Relaxed structures: HfZr3Bi4

In HfZr3Bi4, one Bi atom in 16 (site 1 of 3) was replaced by Mg, As or Sn. All runs used one cell of 32 atoms, in which the atoms and the lattice relaxed.

HfZr3Bi4 (Pmmn), relaxed in r2SCAN:
{"group": "Pmmn", "origin": 2, "cell": {"a": 5.596, "b": 11.187, "c": 6.609}, "sites": [["Bi", "2a", 0.25, 0.25, 0.6839], ["Bi", "2b", 0.25, 0.75, 0.6855], ["Bi", "4e", 0.25, 0.0014, 0.3156], ["Hf", "2a", 0.25, 0.25, 0.1427], ["Zr", "2b", 0.25, 0.75, 0.1492], ["Zr", "4e", 0.25, 0.5002, 0.8525]]}

HfZr3Bi4 (Pmmn), relaxed in r2SCAN+rVV10:
{"group": "Pmmn", "origin": 2, "cell": {"a": 5.598, "b": 11.191, "c": 6.443}, "sites": [["Bi", "2a", 0.25, 0.25, 0.6783], ["Bi", "2b", 0.25, 0.75, 0.68], ["Bi", "4e", 0.25, 0.0013, 0.3209], ["Hf", "2a", 0.25, 0.25, 0.1464], ["Zr", "2b", 0.25, 0.75, 0.1522], ["Zr", "4e", 0.25, 0.5003, 0.8492]]}

Mg substituting for Bi (site 1 of 3) in HfZr3Bi4 (Pmmn), 1 in 16, relaxed in r2SCAN:
32
Lattice="-5.5671 0 -6.6359 5.5671 0 -6.6359 0 -11.1114 0" pbc="T T T"
Zr -0.011 -8.332 -12.298
Zr -0.011 -2.779 -12.298
Bi 0.014 -5.556 -11.134
Bi -0.03 0 -11.149
Mg 2.784 -5.556 -9.189
Bi -2.784 -5.556 -8.766
Bi -0.002 -8.328 -8.717
Bi -0.002 -2.784 -8.717
Bi 2.784 0 -8.717
Bi -2.784 0 -8.635
Zr 2.784 -8.347 -7.611
Zr -0.033 -5.556 -7.577
Zr 2.784 -2.764 -7.611
Zr -2.784 -8.332 -7.527
Zr -2.784 -2.779 -7.527
Hf -0.004 0 -7.547
Hf 2.784 -5.556 -5.986
Hf -2.784 -5.556 -5.784
Zr 0.011 -8.332 -5.662
Zr 0.011 -2.779 -5.662
Zr 2.784 0 -5.665
Zr -2.784 0 -5.532
Bi 2.784 -8.27 -4.564
Bi 2.784 -2.841 -4.564
Bi -0.014 -5.556 -4.498
Bi 0.03 0 -4.513
Bi -2.784 -8.247 -4.443
Bi -2.784 -2.864 -4.443
Bi 0.002 -8.328 -2.081
Bi 0.002 -2.784 -2.081
Zr 0.033 -5.556 -0.942
Hf 0.004 0 -0.911

Mg substituting for Bi (site 1 of 3) in HfZr3Bi4 (Pmmn), 1 in 16, relaxed in PBEsol:
32
Lattice="-5.5495 0 -6.3163 5.5495 0 -6.3163 0 -11.0754 0" pbc="T T T"
Zr -0.011 -8.315 -11.696
Zr -0.011 -2.761 -11.696
Bi 0.067 -5.538 -10.518
Bi -0.014 0 -10.52
Mg 2.775 -5.538 -8.67
Bi -2.775 -5.538 -8.502
Bi 0.015 -8.3 -8.383
Bi 0.015 -2.775 -8.383
Bi 2.775 0 -8.382
Bi -2.775 0 -8.348
Zr -2.775 -8.312 -7.226
Zr 2.775 -8.327 -7.212
Zr -0.023 -5.538 -7.221
Zr -2.775 -2.764 -7.226
Zr 2.775 -2.748 -7.212
Hf -0.009 0 -7.2
Hf -2.775 -5.538 -5.559
Hf 2.775 -5.538 -5.587
Zr 0.011 -8.315 -5.38
Zr 0.011 -2.761 -5.38
Zr 2.775 0 -5.375
Zr -2.775 0 -5.302
Bi 2.775 -8.279 -4.217
Bi -2.775 -8.21 -4.191
Bi -0.067 -5.538 -4.202
Bi -2.775 -2.865 -4.191
Bi 2.775 -2.797 -4.217
Bi 0.014 0 -4.204
Bi -0.015 -8.3 -2.067
Bi -0.015 -2.775 -2.067
Zr 0.023 -5.538 -0.904
Hf 0.009 0 -0.884

Mg substituting for Bi (site 1 of 3) in HfZr3Bi4 (Pmmn), 1 in 16, relaxed in r2SCAN+rVV10:
32
Lattice="-5.5794 0 -6.4287 5.5794 0 -6.4287 0 -11.1373 0" pbc="T T T"
Zr -0.012 -8.353 -11.885
Zr -0.012 -2.785 -11.885
Bi -0.02 0 -10.758
Bi 0.05 -5.569 -10.746
Mg 2.79 -5.569 -8.862
Bi -2.79 -5.569 -8.59
Bi 0.009 -8.348 -8.484
Bi 0.009 -2.789 -8.484
Bi 2.79 0 -8.475
Bi -2.79 0 -8.428
Zr 2.79 -8.374 -7.373
Zr -0.031 -5.569 -7.367
Zr 2.79 -2.763 -7.373
Zr -2.79 -8.355 -7.349
Zr -2.79 -2.782 -7.349
Hf -0.008 0 -7.342
Hf 2.79 -5.569 -5.729
Hf -2.79 -5.569 -5.633
Zr 0.012 -8.353 -5.456
Zr 0.012 -2.785 -5.456
Zr -2.79 0 -5.354
Zr 2.79 0 -5.449
Bi 2.79 -8.305 -4.353
Bi 2.79 -2.833 -4.353
Bi -2.79 -8.254 -4.29
Bi -0.05 -5.569 -4.317
Bi -2.79 -2.884 -4.29
Bi 0.02 0 -4.329
Bi -0.009 -8.348 -2.055
Bi -0.009 -2.789 -2.055
Zr 0.031 -5.569 -0.939
Hf 0.008 0 -0.913

Mg substituting for Bi (site 1 of 3) in HfZr3Bi4 (Pmmn), 1 in 16, relaxed in HSE06:
32
Lattice="-5.5759 0 -6.4452 5.5759 0 -6.4452 0 -11.1243 0" pbc="T T T"
Zr -0.015 -8.34 -11.922
Zr -0.015 -2.784 -11.922
Bi 0.043 -5.562 -10.775
Bi -0.023 0 -10.789
Mg 2.788 -5.562 -8.872
Bi -2.788 -5.562 -8.605
Bi 0.008 -8.334 -8.509
Bi 0.008 -2.79 -8.509
Bi 2.788 0 -8.502
Bi -2.788 0 -8.443
Zr 2.788 -8.369 -7.388
Zr -2.788 -8.347 -7.362
Zr -0.036 -5.562 -7.383
Zr -2.788 -2.777 -7.362
Zr 2.788 -2.755 -7.388
Hf -0.006 0 -7.361
Hf 2.788 -5.562 -5.739
Hf -2.788 -5.562 -5.64
Zr 0.015 -8.34 -5.476
Zr 0.015 -2.784 -5.476
Zr 2.788 0 -5.471
Zr -2.788 0 -5.365
Bi 2.788 -8.3 -4.365
Bi 2.788 -2.824 -4.365
Bi -2.788 -8.252 -4.301
Bi -0.043 -5.562 -4.33
Bi -2.788 -2.872 -4.301
Bi 0.023 0 -4.343
Bi -0.008 -8.334 -2.063
Bi -0.008 -2.79 -2.063
Zr 0.036 -5.562 -0.938
Hf 0.006 0 -0.915

As substituting for Bi (site 1 of 3) in HfZr3Bi4 (Pmmn), 1 in 16, relaxed in r2SCAN:
32
Lattice="-5.569 0 -6.6171 5.569 0 -6.6171 0 -11.1304 0" pbc="T T T"
Zr 0.003 -8.349 -12.283
Zr 0.003 -2.782 -12.283
Bi 0.082 -5.565 -11.152
Bi -0.03 0 -11.154
Bi -2.785 -5.565 -8.816
Bi 2.785 0 -8.78
Bi -0.015 -8.36 -8.733
Bi -0.015 -2.771 -8.733
Bi -2.785 0 -8.647
As 2.785 -5.565 -8.151
Zr 2.785 -8.248 -7.664
Zr 2.785 -2.882 -7.664
Zr -2.785 -8.336 -7.568
Zr 0.096 -5.565 -7.628
Zr -2.785 -2.794 -7.568
Hf 0.01 0 -7.573
Hf -2.785 -5.565 -5.824
Zr -0.003 -8.349 -5.666
Zr -0.003 -2.782 -5.666
Zr 2.785 0 -5.734
Zr -2.785 0 -5.573
Hf 2.785 -5.565 -5.46
Bi 2.785 -8.388 -4.583
Bi 2.785 -2.743 -4.583
Bi -2.785 -8.268 -4.494
Bi -0.082 -5.565 -4.534
Bi -2.785 -2.862 -4.494
Bi 0.03 0 -4.537
Bi 0.015 -8.36 -2.116
Bi 0.015 -2.771 -2.116
Zr -0.096 -5.565 -1.011
Hf -0.01 0 -0.956

As substituting for Bi (site 1 of 3) in HfZr3Bi4 (Pmmn), 1 in 16, relaxed in PBEsol:
32
Lattice="-5.5303 0 -6.3565 5.5303 0 -6.3565 0 -11.0485 0" pbc="T T T"
Zr -0.003 -8.29 -11.797
Zr -0.003 -2.759 -11.797
Bi 0.09 -5.524 -10.632
Bi -0.026 0 -10.627
Bi -0.006 -8.296 -8.469
Bi -2.765 -5.524 -8.523
Bi -0.006 -2.753 -8.469
Bi 2.765 0 -8.487
Bi -2.765 0 -8.396
As 2.765 -5.524 -7.973
Zr -2.765 -8.281 -7.29
Zr 2.765 -8.176 -7.34
Zr 0.111 -5.524 -7.329
Zr 2.765 -2.873 -7.34
Zr -2.765 -2.767 -7.29
Hf 0.009 0 -7.274
Hf -2.765 -5.524 -5.588
Zr 2.765 0 -5.487
Zr 0.003 -8.29 -5.44
Zr 0.003 -2.759 -5.44
Zr -2.765 0 -5.358
Hf 2.765 -5.524 -5.289
Bi 2.765 -8.324 -4.3
Bi -2.765 -8.203 -4.257
Bi -0.09 -5.524 -4.276
Bi -2.765 -2.845 -4.257
Bi 2.765 -2.725 -4.3
Bi 0.026 0 -4.27
Bi 0.006 -8.296 -2.112
Bi 0.006 -2.753 -2.112
Zr -0.111 -5.524 -0.973
Hf -0.009 0 -0.917

As substituting for Bi (site 1 of 3) in HfZr3Bi4 (Pmmn), 1 in 16, relaxed in r2SCAN+rVV10:
32
Lattice="-5.5638 0 -6.475 5.5638 0 -6.475 0 -11.1216 0" pbc="T T T"
Zr 0 -8.343 -12.003
Zr 0 -2.779 -12.003
Bi 0.086 -5.561 -10.881
Bi -0.029 0 -10.879
Bi -0.011 -8.353 -8.578
Bi -2.782 -5.561 -8.644
Bi -0.011 -2.768 -8.578
Bi 2.782 0 -8.613
Bi -2.782 0 -8.496
As 2.782 -5.561 -8.032
Zr 2.782 -8.24 -7.505
Zr 0.101 -5.561 -7.482
Zr 2.782 -2.881 -7.505
Zr -2.782 -8.334 -7.43
Zr -2.782 -2.788 -7.43
Hf 0.01 0 -7.426
Hf -2.782 -5.561 -5.682
Zr 2.782 0 -5.589
Zr 0 -8.343 -5.528
Zr 0 -2.779 -5.528
Zr -2.782 0 -5.438
Hf 2.782 -5.561 -5.345
Bi 2.782 -8.38 -4.443
Bi -2.782 -8.258 -4.374
Bi -0.086 -5.561 -4.406
Bi -2.782 -2.863 -4.374
Bi 2.782 -2.742 -4.443
Bi 0.029 0 -4.404
Bi 0.011 -8.353 -2.103
Bi 0.011 -2.768 -2.103
Zr -0.101 -5.561 -1.007
Hf -0.01 0 -0.951

As substituting for Bi (site 1 of 3) in HfZr3Bi4 (Pmmn), 1 in 16, relaxed in HSE06:
32
Lattice="-5.5657 0 -6.4686 5.5657 0 -6.4686 0 -11.1127 0" pbc="T T T"
Zr -0.002 -8.334 -11.991
Zr -0.002 -2.778 -11.991
Bi 0.086 -5.556 -10.862
Bi -0.032 0 -10.866
Bi -0.009 -8.342 -8.574
Bi -2.783 -5.556 -8.641
Bi -0.009 -2.771 -8.574
Bi 2.783 0 -8.619
Bi -2.783 0 -8.491
As 2.783 -5.556 -8.031
Zr 2.783 -8.231 -7.492
Zr 0.11 -5.556 -7.472
Zr 2.783 -2.882 -7.492
Zr -2.783 -8.33 -7.424
Zr -2.783 -2.782 -7.424
Hf 0.011 0 -7.421
Hf -2.783 -5.556 -5.68
Zr 2.783 0 -5.59
Zr 0.002 -8.334 -5.522
Zr 0.002 -2.778 -5.522
Zr -2.783 0 -5.43
Hf 2.783 -5.556 -5.335
Bi 2.783 -8.381 -4.43
Bi -2.783 -8.255 -4.369
Bi -0.086 -5.556 -4.394
Bi -2.783 -2.858 -4.369
Bi 2.783 -2.732 -4.43
Bi 0.032 0 -4.397
Bi 0.009 -8.342 -2.105
Bi 0.009 -2.771 -2.105
Zr -0.11 -5.556 -1.003
Hf -0.011 0 -0.953

Sn substituting for Bi (site 1 of 3) in HfZr3Bi4 (Pmmn), 1 in 16, relaxed in r2SCAN:
32
Lattice="-5.6274 0 -6.4504 5.6274 0 -6.4504 0 -11.2474 0" pbc="T T T"
Zr -0.006 -8.437 -11.923
Zr -0.006 -2.811 -11.923
Bi -0.063 -5.624 -10.839
Bi 0.013 0 -10.832
Sn 2.814 -5.624 -8.665
Bi -0.01 -8.447 -8.514
Bi -0.01 -2.8 -8.514
Bi -2.814 0 -8.541
Bi 2.814 0 -8.466
Bi -2.814 -5.624 -8.331
Zr 2.814 -8.427 -7.468
Zr 2.814 -2.821 -7.468
Zr -2.814 -8.457 -7.391
Zr 0.025 -5.624 -7.449
Zr -2.814 -2.79 -7.391
Hf -0.006 0 -7.399
Hf 2.814 -5.624 -5.735
Zr 0.006 -8.437 -5.473
Zr 0.006 -2.811 -5.473
Zr -2.814 0 -5.487
Zr 2.814 0 -5.433
Hf -2.814 -5.624 -5.325
Bi 2.814 -8.37 -4.42
Bi 0.063 -5.624 -4.389
Bi 2.814 -2.878 -4.42
Bi -0.013 0 -4.381
Bi -2.814 -8.451 -4.346
Bi -2.814 -2.796 -4.346
Bi 0.01 -8.447 -2.063
Bi 0.01 -2.8 -2.063
Zr -0.025 -5.624 -0.998
Hf 0.006 0 -0.948

Sn substituting for Bi (site 1 of 3) in HfZr3Bi4 (Pmmn), 1 in 16, relaxed in PBEsol:
32
Lattice="-5.5761 0 -6.2638 5.5761 0 -6.2638 0 -11.1403 0" pbc="T T T"
Zr -0.004 -8.356 -11.591
Zr -0.004 -2.784 -11.591
Bi -0.015 -5.57 -10.455
Bi 0.006 0 -10.449
Sn 2.788 -5.57 -8.418
Bi -0.003 -8.36 -8.327
Bi -2.788 -5.57 -8.285
Bi -0.003 -2.781 -8.327
Bi -2.788 0 -8.329
Bi 2.788 0 -8.31
Zr -2.788 -8.359 -7.176
Zr 2.788 -8.343 -7.219
Zr 0.014 -5.57 -7.205
Zr -2.788 -2.781 -7.176
Zr 2.788 -2.798 -7.219
Hf -0.002 0 -7.172
Hf 2.788 -5.57 -5.493
Zr 0.004 -8.356 -5.327
Hf -2.788 -5.57 -5.297
Zr 0.004 -2.784 -5.327
Zr -2.788 0 -5.319
Zr 2.788 0 -5.314
Bi -2.788 -8.344 -4.17
Bi 2.788 -8.322 -4.212
Bi 0.015 -5.57 -4.191
Bi -2.788 -2.796 -4.17
Bi 2.788 -2.818 -4.212
Bi -0.006 0 -4.185
Bi 0.003 -8.36 -2.063
Bi 0.003 -2.781 -2.063
Zr -0.014 -5.57 -0.942
Hf 0.002 0 -0.908

Sn substituting for Bi (site 1 of 3) in HfZr3Bi4 (Pmmn), 1 in 16, relaxed in r2SCAN+rVV10:
32
Lattice="-5.6096 0 -6.365 5.6096 0 -6.365 0 -11.2204 0" pbc="T T T"
Zr -0.006 -8.414 -11.758
Zr -0.006 -2.807 -11.758
Bi -0.049 -5.61 -10.673
Bi 0.009 0 -10.668
Sn 2.805 -5.61 -8.551
Bi -0.008 -8.425 -8.419
Bi -0.008 -2.796 -8.419
Bi -2.805 0 -8.432
Bi 2.805 0 -8.383
Bi -2.805 -5.61 -8.291
Zr 2.805 -8.406 -7.368
Zr 0.019 -5.61 -7.35
Zr 2.805 -2.815 -7.368
Zr -2.805 -8.428 -7.303
Zr -2.805 -2.792 -7.303
Hf -0.003 0 -7.309
Hf 2.805 -5.61 -5.625
Zr 0.006 -8.414 -5.393
Zr 0.006 -2.807 -5.393
Zr -2.805 0 -5.394
Zr 2.805 0 -5.364
Hf -2.805 -5.61 -5.291
Bi -2.805 -8.42 -4.274
Bi 2.805 -8.358 -4.335
Bi 0.049 -5.61 -4.308
Bi 2.805 -2.862 -4.335
Bi -2.805 -2.801 -4.274
Bi -0.009 0 -4.303
Bi 0.008 -8.425 -2.054
Bi 0.008 -2.796 -2.054
Zr -0.019 -5.61 -0.985
Hf 0.003 0 -0.944

Sn substituting for Bi (site 1 of 3) in HfZr3Bi4 (Pmmn), 1 in 16, relaxed in HSE06:
32
Lattice="-5.6126 0 -6.3531 5.6126 0 -6.3531 0 -11.2138 0" pbc="T T T"
Zr -0.007 -8.409 -11.738
Zr -0.007 -2.805 -11.738
Bi -0.052 -5.607 -10.647
Bi 0.013 0 -10.635
Sn 2.806 -5.607 -8.549
Bi -0.008 -8.415 -8.412
Bi -0.008 -2.799 -8.412
Bi -2.806 0 -8.432
Bi 2.806 0 -8.373
Bi -2.806 -5.607 -8.276
Zr 2.806 -8.414 -7.351
Zr 2.806 -2.8 -7.351
Zr -2.806 -8.429 -7.285
Zr 0.012 -5.607 -7.335
Zr -2.806 -2.785 -7.285
Hf -0.004 0 -7.291
Hf 2.806 -5.607 -5.63
Zr 0.007 -8.409 -5.385
Zr 0.007 -2.805 -5.385
Zr -2.806 0 -5.392
Hf -2.806 -5.607 -5.277
Zr 2.806 0 -5.35
Bi -2.806 -8.425 -4.256
Bi 2.806 -8.355 -4.32
Bi 0.052 -5.607 -4.294
Bi 2.806 -2.859 -4.32
Bi -2.806 -2.789 -4.256
Bi -0.013 0 -4.282
Bi 0.008 -8.415 -2.059
Bi 0.008 -2.799 -2.059
Zr -0.012 -5.607 -0.982
Hf 0.004 0 -0.938
